Relaxed structures: ZnSnAs2

In ZnSnAs2, one Zn atom in 8 was replaced by Cu, Ag or Au. All runs used one cell of 32 atoms, in which the atoms and the lattice relaxed.

Cu substituting for Zn in ZnSnAs2 (I-42d), 1 in 8, relaxed in r2SCAN:
{"group": "I-4", "cell": {"a": 8.25, "c": 23.584}, "sites": [["As", "8g", 0.0113, 0.7389, 0.3124], ["As", "8g", 0.0119, 0.2381, 0.5626], ["As", "8g", 0.0121, 0.2376, 0.0629], ["As", "8g", 0.0128, 0.7298, 0.8106], ["Cu", "2d", 0, 0.5, 0.75], ["Sn", "4e", 0, 0, 0.2491], ["Sn", "4f", 0, 0.5, 0.0003], ["Sn", "8g", 0.247, 0.2505, 0.8743], ["Zn", "2a", 0, 0, 0], ["Zn", "2b", 0, 0, 0.5], ["Zn", "2c", 0, 0.5, 0.25], ["Zn", "8g", 0.248, 0.7496, 0.8743]]}

Cu substituting for Zn in ZnSnAs2 (I-42d), 1 in 8, relaxed in PBEsol:
{"group": "I-4", "cell": {"a": 8.215, "c": 23.505}, "sites": [["As", "8g", 0.0125, 0.7379, 0.3124], ["As", "8g", 0.0132, 0.2369, 0.5627], ["As", "8g", 0.0134, 0.2364, 0.0629], ["As", "8g", 0.0142, 0.7279, 0.8104], ["Cu", "2d", 0, 0.5, 0.75], ["Sn", "4e", 0, 0, 0.2488], ["Sn", "4f", 0, 0.5, 0.0003], ["Sn", "8g", 0.2466, 0.2504, 0.8742], ["Zn", "2a", 0, 0, 0], ["Zn", "2b", 0, 0, 0.5], ["Zn", "2c", 0, 0.5, 0.25], ["Zn", "8g", 0.2478, 0.7497, 0.8742]]}

Cu substituting for Zn in ZnSnAs2 (I-42d), 1 in 8, relaxed in r2SCAN+rVV10:
{"group": "I-4", "cell": {"a": 8.213, "c": 23.492}, "sites": [["As", "8g", 0.0115, 0.7387, 0.3124], ["As", "8g", 0.0122, 0.2378, 0.5626], ["As", "8g", 0.0124, 0.2373, 0.0629], ["As", "8g", 0.0134, 0.7294, 0.8106], ["Cu", "2d", 0, 0.5, 0.75], ["Sn", "4e", 0, 0, 0.249], ["Sn", "4f", 0, 0.5, 0.0003], ["Sn", "8g", 0.2468, 0.2505, 0.8743], ["Zn", "2a", 0, 0, 0], ["Zn", "2b", 0, 0, 0.5], ["Zn", "2c", 0, 0.5, 0.25], ["Zn", "8g", 0.2481, 0.7497, 0.8743]]}

Ag substituting for Zn in ZnSnAs2 (I-42d), 1 in 8, relaxed in r2SCAN:
{"group": "I-4", "cell": {"a": 8.292, "c": 23.705}, "sites": [["Ag", "2d", 0, 0.5, 0.75], ["As", "8g", 0.0106, 0.2365, 0.5632], ["As", "8g", 0.011, 0.7385, 0.3121], ["As", "8g", 0.0122, 0.2411, 0.061], ["As", "8g", 0.0135, 0.743, 0.8153], ["Sn", "4e", 0, 0, 0.2491], ["Sn", "4f", 0, 0.5, 0.5021], ["Sn", "8g", 0.2472, 0.7497, 0.1247], ["Zn", "2a", 0, 0, 0], ["Zn", "2b", 0, 0, 0.5], ["Zn", "2c", 0, 0.5, 0.25], ["Zn", "8g", 0.2468, 0.7482, 0.3759]]}

Ag substituting for Zn in ZnSnAs2 (I-42d), 1 in 8, relaxed in PBEsol:
{"group": "I-4", "cell": {"a": 8.254, "c": 23.655}, "sites": [["Ag", "2d", 0, 0.5, 0.75], ["As", "8g", 0.0119, 0.2352, 0.5633], ["As", "8g", 0.0121, 0.7373, 0.312], ["As", "8g", 0.0134, 0.2397, 0.061], ["As", "8g", 0.0152, 0.7406, 0.815], ["Sn", "4e", 0, 0, 0.2491], ["Sn", "4f", 0, 0.5, 0.502], ["Sn", "8g", 0.2473, 0.7499, 0.1247], ["Zn", "2a", 0, 0, 0], ["Zn", "2b", 0, 0, 0.5], ["Zn", "2c", 0, 0.5, 0.25], ["Zn", "8g", 0.2464, 0.7481, 0.3759]]}

Ag substituting for Zn in ZnSnAs2 (I-42d), 1 in 8, relaxed in r2SCAN+rVV10:
{"group": "I-4", "cell": {"a": 8.253, "c": 23.613}, "sites": [["Ag", "2d", 0, 0.5, 0.75], ["As", "8g", 0.0109, 0.2361, 0.5633], ["As", "8g", 0.0113, 0.7382, 0.312], ["As", "8g", 0.0125, 0.2408, 0.061], ["As", "8g", 0.0141, 0.7426, 0.8153], ["Sn", "4e", 0, 0, 0.2491], ["Sn", "4f", 0, 0.5, 0.5022], ["Sn", "8g", 0.2472, 0.7497, 0.1247], ["Zn", "2a", 0, 0, 0], ["Zn", "2b", 0, 0, 0.5], ["Zn", "2c", 0, 0.5, 0.25], ["Zn", "8g", 0.2464, 0.7481, 0.376]]}

Au substituting for Zn in ZnSnAs2 (I-42d), 1 in 8, relaxed in r2SCAN:
{"group": "I-4", "cell": {"a": 8.283, "c": 23.724}, "sites": [["As", "8g", 0.0106, 0.7385, 0.3121], ["As", "8g", 0.0106, 0.2369, 0.563], ["As", "8g", 0.0121, 0.2404, 0.0614], ["As", "8g", 0.0145, 0.7404, 0.8147], ["Au", "2d", 0, 0.5, 0.75], ["Sn", "4e", 0, 0, 0.2494], ["Sn", "4f", 0, 0.5, 0.5015], ["Sn", "8g", 0.2481, 0.7501, 0.1247], ["Zn", "2a", 0, 0, 0], ["Zn", "2b", 0, 0, 0.5], ["Zn", "2c", 0, 0.5, 0.25], ["Zn", "8g", 0.2459, 0.7491, 0.376]]}

Au substituting for Zn in ZnSnAs2 (I-42d), 1 in 8, relaxed in PBEsol:
{"group": "I-4", "cell": {"a": 8.253, "c": 23.651}, "sites": [["As", "8g", 0.0118, 0.7372, 0.3121], ["As", "8g", 0.0118, 0.2355, 0.5631], ["As", "8g", 0.0135, 0.2392, 0.0613], ["As", "8g", 0.016, 0.7388, 0.8146], ["Au", "2d", 0, 0.5, 0.75], ["Sn", "4e", 0, 0, 0.2494], ["Sn", "4f", 0, 0.5, 0.5017], ["Sn", "8g", 0.2478, 0.7503, 0.1247], ["Zn", "2a", 0, 0, 0], ["Zn", "2b", 0, 0, 0.5], ["Zn", "2c", 0, 0.5, 0.25], ["Zn", "8g", 0.2456, 0.7489, 0.376]]}

Au substituting for Zn in ZnSnAs2 (I-42d), 1 in 8, relaxed in r2SCAN+rVV10:
{"group": "I-4", "cell": {"a": 8.246, "c": 23.625}, "sites": [["As", "8g", 0.0109, 0.2364, 0.5631], ["As", "8g", 0.011, 0.7381, 0.3121], ["As", "8g", 0.0125, 0.2402, 0.0613], ["As", "8g", 0.015, 0.7403, 0.8147], ["Au", "2d", 0, 0.5, 0.75], ["Sn", "4e", 0, 0, 0.2494], ["Sn", "4f", 0, 0.5, 0.5017], ["Sn", "8g", 0.2478, 0.7501, 0.1247], ["Zn", "2a", 0, 0, 0], ["Zn", "2b", 0, 0, 0.5], ["Zn", "2c", 0, 0.5, 0.25], ["Zn", "8g", 0.2458, 0.7489, 0.376]]}
